Relaxed structures: Ti2PtNiAl2

One point defect at a time was put into Ti2PtNiAl2: Al-on-Pt antisite; Ti-on-Pt antisite. The perfect cell has 36 atoms. Its lattice was held, and the atoms relaxed.

Ti2PtNiAl2 (P-6m2), relaxed in PBEsol:
{"group": "P-6m2", "cell": {"a": 4.335, "c": 5.282}, "sites": [["Al", "1c", "1/3", "2/3", 0], ["Al", "1f", "2/3", "1/3", 0.5], ["Ni", "1e", "2/3", "1/3", 0], ["Pt", "1d", "1/3", "2/3", 0.5], ["Ti", "2g", 0, 0, 0.2448]]}

Ti2PtNiAl2 (P-6m2), relaxed in r2SCAN+SOC:
{"group": "P-6m2", "cell": {"a": 4.336, "c": 5.361}, "sites": [["Al", "1c", "1/3", "2/3", 0], ["Al", "1f", "2/3", "1/3", 0.5], ["Ni", "1e", "2/3", "1/3", 0], ["Pt", "1d", "1/3", "2/3", 0.5], ["Ti", "2g", 0, 0, 0.245]]}

A neutral Al-on-Pt antisite in Ti2PtNiAl2 (P-6m2), 36-atom cell, relaxed in r2SCAN:
{"group": "P-62m", "cell": {"a": 7.516, "c": 10.722}, "sites": [["Al", "1b", 0, 0, 0.5], ["Al", "2e", 0, 0, 0.2381], ["Al", "3f", 0, 0.3306, 0], ["Al", "3g", 0, 0.3387, 0.5], ["Al", "4h", "1/3", "2/3", 0.2518], ["Ni", "6i", 0, 0.3305, 0.2547], ["Pt", "1a", 0, 0, 0], ["Pt", "2c", "1/3", "2/3", 0], ["Pt", "2d", "1/3", "2/3", 0.5], ["Ti", "6i", 0, 0.6609, 0.1233], ["Ti", "6i", 0, 0.6743, 0.368]]}

A neutral Al-on-Pt antisite in Ti2PtNiAl2 (P-6m2), 36-atom cell, relaxed in PBEsol:
{"group": "P-62m", "cell": {"a": 7.509, "c": 10.564}, "sites": [["Al", "1b", 0, 0, 0.5], ["Al", "2e", 0, 0, 0.239], ["Al", "3f", 0, 0.3312, 0], ["Al", "3g", 0, 0.3384, 0.5], ["Al", "4h", "1/3", "2/3", 0.2513], ["Ni", "6i", 0, 0.3305, 0.2539], ["Pt", "1a", 0, 0, 0], ["Pt", "2c", "1/3", "2/3", 0], ["Pt", "2d", "1/3", "2/3", 0.5], ["Ti", "6i", 0, 0.662, 0.1226], ["Ti", "6i", 0, 0.6731, 0.3674]]}

A neutral Al-on-Pt antisite in Ti2PtNiAl2 (P-6m2), 36-atom cell, relaxed in r2SCAN+SOC:
{"group": "P-62m", "cell": {"a": 7.51, "c": 10.721}, "sites": [["Al", "1a", 0, 0, 0], ["Al", "2e", 0, 0, 0.262], ["Al", "3f", 0, 0.6612, 0], ["Al", "3g", 0, 0.6695, 0.5], ["Al", "4h", "1/3", "2/3", 0.2483], ["Ni", "6i", 0, 0.6697, 0.2453], ["Pt", "1b", 0, 0, 0.5], ["Pt", "2c", "1/3", "2/3", 0], ["Pt", "2d", "1/3", "2/3", 0.5], ["Ti", "6i", 0, 0.3259, 0.132], ["Ti", "6i", 0, 0.3393, 0.3769]]}

A neutral Ti-on-Pt antisite in Ti2PtNiAl2 (P-6m2), 36-atom cell, relaxed in r2SCAN:
{"group": "P-62m", "cell": {"a": 7.516, "c": 10.722}, "sites": [["Al", "2e", 0, 0, 0.2351], ["Al", "3f", 0, 0.3282, 0], ["Al", "3g", 0, 0.3415, 0.5], ["Al", "4h", "1/3", "2/3", 0.2511], ["Ni", "6i", 0, 0.3258, 0.2638], ["Pt", "1a", 0, 0, 0], ["Pt", "2c", "1/3", "2/3", 0], ["Pt", "2d", "1/3", "2/3", 0.5], ["Ti", "1b", 0, 0, 0.5], ["Ti", "6i", 0, 0.6579, 0.123], ["Ti", "6i", 0, 0.6726, 0.3708]]}

A neutral Ti-on-Pt antisite in Ti2PtNiAl2 (P-6m2), 36-atom cell, relaxed in PBEsol:
{"group": "P-62m", "cell": {"a": 7.509, "c": 10.564}, "sites": [["Al", "2e", 0, 0, 0.2367], ["Al", "3f", 0, 0.3288, 0], ["Al", "3g", 0, 0.3409, 0.5], ["Al", "4h", "1/3", "2/3", 0.251], ["Ni", "6i", 0, 0.3264, 0.2619], ["Pt", "1a", 0, 0, 0], ["Pt", "2c", "1/3", "2/3", 0], ["Pt", "2d", "1/3", "2/3", 0.5], ["Ti", "1b", 0, 0, 0.5], ["Ti", "6i", 0, 0.6588, 0.123], ["Ti", "6i", 0, 0.6725, 0.3708]]}

A neutral Ti-on-Pt antisite in Ti2PtNiAl2 (P-6m2), 36-atom cell, relaxed in r2SCAN+SOC:
{"group": "P-62m", "cell": {"a": 7.51, "c": 10.721}, "sites": [["Al", "2e", 0, 0, 0.2649], ["Al", "3f", 0, 0.6587, 0], ["Al", "3g", 0, 0.6717, 0.5], ["Al", "4h", "1/3", "2/3", 0.2491], ["Ni", "6i", 0, 0.6743, 0.2361], ["Pt", "1b", 0, 0, 0.5], ["Pt", "2c", "1/3", "2/3", 0], ["Pt", "2d", "1/3", "2/3", 0.5], ["Ti", "1a", 0, 0, 0], ["Ti", "6i", 0, 0.3278, 0.1292], ["Ti", "6i", 0, 0.3421, 0.3772]]}
